Crystal record: MgCoNi2B (P4/mmm)

The starting structure is a calculated one from the Alexandria database (agm001625903).

Method
The geometry is from r2SCAN (our DFT code, 500 eV cutoff) under symmetry constraints. Single-point runs followed with RPA@r2SCAN (VASP). Values from the hybrid HSE06 (our DFT code) and PBEsol (our DFT code) follow a separate relaxation.

Computing times, on virtual CPUs of a shared Intel Xeon server
Method | k-points | One run
r2SCAN (our DFT code) | 10×10×10 | 80 s on 1 CPU
r2SCAN (VASP) | 10×10×10 | not given
PBEsol (our DFT code) | 10×10×10 | 45 s on 1 CPU
MGGAC (VASP) | 10×10×10 | not given
r2SCAN+SOC (VASP) | 10×10×10 | not given
SCAN (VASP) | 10×10×10 | not given
HSE06 (our DFT code) | 10×10×10 | 64 s on 6 CPUs
RPA@r2SCAN (VASP) | n/a | not given
PBEsol+DMFT (w2dynamics) | 14×14×14 | not given
One run is the wall time to compute the 5-atom cell from scratch, at fixed geometry with those k-points, plus any analysis of its bands, orbitals and charges, which differs between methods. The RPA's time for a cell covers about twenty starts of its program, on the primitive cell and several k-meshes, which count as one run. DMFT's k-points and times are for primitive cells, which can have fewer atoms, and one run covers its bands and all the iterations of its loop.

The properties listed below are for a state with no moment on Co or Ni. The RPA's numerical error is about 5 meV per atom in a crystal with a clear gap and 15 in one without, or at times three times that, so it doesn't resolve smaller differences. Its formation energies count from magnetic elements whose own energies can be 0.1 to 0.2 eV per atom off. HSE06 tends to make a metal's bands too wide and its moments too large, so a GGA is often nearer to measurement. The density of states is a broadened average over interpolated bands, and can be 20% or more from the value at the Fermi level itself. A review of the runs doubts the density of states from PBEsol (our DFT code), r2SCAN (our DFT code), MGGAC (VASP), r2SCAN+SOC (VASP) and SCAN (VASP), as the average over energy may be far from the value at the Fermi level itself, and can even change the other way.

Structure
The crystal is tetragonal (P4/mmm). Its primitive cell in POSCAR format:
MgCoNi2B
1.0
3.8172 0 0
0 3.8172 0
0 0 3.7849
B Mg Co Ni
1 1 1 2
Direct
0.5 0.5 0.5
0 0 0
0.5 0.5 0
0 0.5 0.5
0.5 0 0.5

Stability
At 0 K, PBEsol finds no imaginary vibration at the zone centre.

Properties
Property | r2SCAN | HSE06 | PBEsol | RPA@r2SCAN
Formation energy (eV/atom) | −0.152 | −0.106 | −0.228 | −0.156
Volume per atom (Å³) | 11.03 | 10.95 | 10.98 | n/a
Bulk modulus (GPa) | 173 | 174 | 174 | n/a
Density of states at E_F (states/eV per atom) | 0.35 | 0.14 | 0.40 | n/a
Shear modulus (GPa) | 89 | 87 | 88 | n/a
Debye temperature from elasticity (K) | 556 | 550 | 554 | n/a

It has no band gap in r2SCAN, and the states at the Fermi level are mainly Ni d and Co d. It has none in HSE06 either. Dynamical mean-field theory (PBEsol+DMFT in w2dynamics; U = 7.3 eV and J = 0.88 eV on Co d; U = 8.5 eV and J = 0.93 eV on Ni d) describes the paramagnet at 600 K. Such results depend on U and J. The paramagnet is a Fermi liquid. It has a mass enhancement of 1.6 and no large unscreened d moment.